Triclinic MnCo7O12 from first principles

The starting structure is that of Mn7CdO12 (R-3), with Mn replaced by Co, and Cd replaced by Mn.

VASP relaxed the atoms and the lattice in PBE+U, with PBE PAW potentials (O, Mn_pv, Co), a 520 eV cutoff, Gaussian smearing of 0.05 eV, U = 3.9 eV on Mn d, U = 3.32 eV on Co d and 5×5×5 k-points along the computed cell's own vectors. r2SCAN was run once at that geometry, with no U, from the same starting spins. The spins are collinear and spin–orbit coupling is left out, so no moment has an orbital part. An atom's moment is the part within a sphere round it, so the atoms' moments needn't add up to the cell's. In a test, such moments on V to Ni lay typically 0.2 to 0.4 μB from measured ordered moments. In a test, a search of spin orders like the one below ended with antiparallel spins for three in four known antiferromagnets, and with parallel ones for seven in eight ferromagnets.

Computing times, on virtual CPUs of a shared server
Method | k-points | Work | Runs | Total CPU time
PBE+U (VASP) | 5×5×5 | 1 cell of 20 atoms, relaxed | 25 | 60 h
r2SCAN (VASP) | 5×5×5 | 1 cell of 20 atoms, fixed geometry | 1 | 3.9 h
A total includes any relaxation, mostly from another method's geometry, and further runs for band edges, spin states, other properties or references, whose cells and meshes can differ.

The relaxed crystal lies within 0.1 Å of the higher symmetry R-3. In a test of crystals so near a higher symmetry, about one in twenty had stopped over 1 meV per atom short of its minimum. In a metal, r2SCAN tends to overstate moments. The PBE+U formation energy is against the pure elements, each relaxed by the same method but with no U on Mn or Co. It includes the fitted corrections of Wang et al. (2021) that the Materials Project uses: −0.687 eV for each O, −1.668 eV for each Mn and −1.638 eV for each Co. In a test on known compounds, such values lay typically 0.05 eV per atom from measured enthalpies, and over 0.18 in one case of ten. It doesn't show whether the crystal is stable against other compounds.

Net spin moment of the 20-atom cell: PBE+U gives 2.00 μB, r2SCAN gives 2.00 μB
Formation energy: PBE+U gives −1.260 eV/atom
Volume: PBE+U gives 9.00 Å³ per atom

In PBE+U the state given has antiparallel spins that don't cancel, and no gap or one of under 0.1 eV. Its spins started with sizes of 5 μB on Mn and 0.6 μB on some of the Co. The crystal was first relaxed from a start with parallel spins, and two other patterns of signs were then tried at that geometry. The lower lay 14 meV per atom of Co or Mn below the first state, so it was relaxed in its turn and is the one given. The first had parallel spins, with a net moment of 10.00 μB for this cell. An order that wasn't tried may lie lower. The relaxation kept the symmetry of the atoms and their starting spins. Any distortions of under 0.02 Å were then averaged out. The crystal started in the space group R-3 and ended in P-1. That change may belong to this one state at 0 K, and need not be seen in a sample.

The crystal is triclinic (P-1). Its 20-atom cell in extended XYZ format, in Å:
20
Lattice="5.0257 2.8939 2.0674 -5.0241 2.9011 2.0534 0.007 -5.7954 2.061" pbc="T T T"
O 3.327 0.774 2.611
O -2.412 2.487 2.596
O -0.951 -3.315 2.607
O -3.318 -0.774 3.57
O 2.421 -2.487 3.586
O 0.96 3.314 3.575
O 1.449 -0.081 4.365
O -0.651 1.315 4.311
O -0.805 -1.23 4.318
O -1.44 0.081 1.817
O 0.66 -1.316 1.871
O 0.813 1.23 1.864
Mn 0 0 0
Co -2.509 -1.447 2.057
Co 2.516 -1.451 2.064
Co 0.001 2.897 2.06
Co 2.513 1.447 1.034
Co -2.512 1.451 1.027
Co 0.004 -2.898 1.03
Co 0.004 0 3.091

Spin moments in μB, in the same order of atoms:
PBE+U: −0.03 −0.05 −0.01 −0.03 −0.05 −0.01 −0.06 −0.05 −0.04 −0.06 −0.05 −0.04 4.58 1.94 −1.91 −1.90 −0.09 −0.08 −0.08 −0.06
r2SCAN: 0.00 −0.06 −0.01 0.00 −0.06 −0.01 −0.02 −0.04 −0.03 −0.02 −0.04 −0.03 4.47 1.86 −1.82 −1.81 −0.12 −0.14 −0.12 −0.09